Relaxed structures: BiSbSeTe2

In a sheet of BiSbSeTe2, every Bi atom was replaced by Sc or As. Each began in the structure of BiSbSeTe2, and the atoms and the in-plane lattice relaxed within its symmetry.

A sheet of BiSbSeTe2, relaxed in PBEsol (VASP):
5
Lattice="4.2167 -0.0015 0 -2.107 3.6525 0 0 0 20.3576" pbc="T T F"
Te 2.105 3.648 6.532
Sb -0.004 2.432 8.248
Te 2.104 1.214 10.225
Bi 2.105 3.648 12.332
Se -0.004 2.432 13.831

A sheet of BiSbSeTe2, relaxed in PBEsol+D3(BJ) (GPAW):
5
Lattice="4.1463 -0.0015 0 -2.0719 3.5916 0 0 0 20.3576" pbc="T T F"
Te 2.07 3.588 6.531
Sb -0.004 2.391 8.255
Te 2.069 1.194 10.22
Bi 2.07 3.588 12.317
Se -0.004 2.391 13.845

A sheet of BiSbSeTe2, relaxed in vdW-DF2 (SIESTA):
5
Lattice="4.4875 -0.0016 0 -2.2423 3.8871 0 0 0 20.3576" pbc="T T F"
Te 2.24 3.883 6.349
Sb -0.004 2.588 8.12
Te 2.239 1.292 10.246
Bi 2.24 3.883 12.462
Se -0.004 2.588 13.992

A sheet of ScSbSeTe2, relaxed in PBEsol (VASP):
5
Lattice="4.097 -0.0015 0 -2.0472 3.5488 0 0 0 20.0533" pbc="T T F"
Te 2.045 3.545 6.46
Sb -0.003 2.363 8.196
Te 2.045 1.179 10.26
Sc 2.045 3.545 12.159
Se -0.003 2.363 13.314

A sheet of AsSbSeTe2, unstable to distortion according to a learned potential, relaxed in PBEsol (VASP):
5
Lattice="4.0323 -0.0015 0 -2.0149 3.4928 0 0 0 19.8552" pbc="T T F"
Te 2.013 3.489 6.295
Sb -0.003 2.326 8.111
Te 2.012 1.161 10.181
As 2.013 3.489 12.003
Se -0.003 2.326 13.295

A sheet of AsSbSeTe2, unstable to distortion according to a learned potential, relaxed in PBEsol+D3(BJ) (GPAW):
5
Lattice="3.9702 -0.0015 0 -1.9839 3.439 0 0 0 19.8552" pbc="T T F"
Te 1.982 3.435 6.302
Sb -0.003 2.29 8.122
Te 1.981 1.143 10.177
As 1.982 3.435 11.986
Se -0.003 2.29 13.298

A sheet of AsSbSeTe2, unstable to distortion according to a learned potential, relaxed in r2SCAN (VASP):
5
Lattice="4.0804 -0.0015 0 -2.0389 3.5345 0 0 0 19.8552" pbc="T T F"
Te 2.037 3.531 6.284
Sb -0.003 2.353 8.089
Te 2.036 1.175 10.173
As 2.037 3.531 12.023
Se -0.003 2.353 13.316

A sheet of AsSbSeTe2, unstable to distortion according to a learned potential, relaxed in vdW-DF2 (SIESTA):
5
Lattice="4.3245 -0.0016 0 -2.1609 3.7459 0 0 0 19.8552" pbc="T T F"
Te 2.159 3.742 6.103
Sb -0.004 2.494 7.958
Te 2.158 1.245 10.15
As 2.159 3.742 12.16
Se -0.004 2.494 13.514
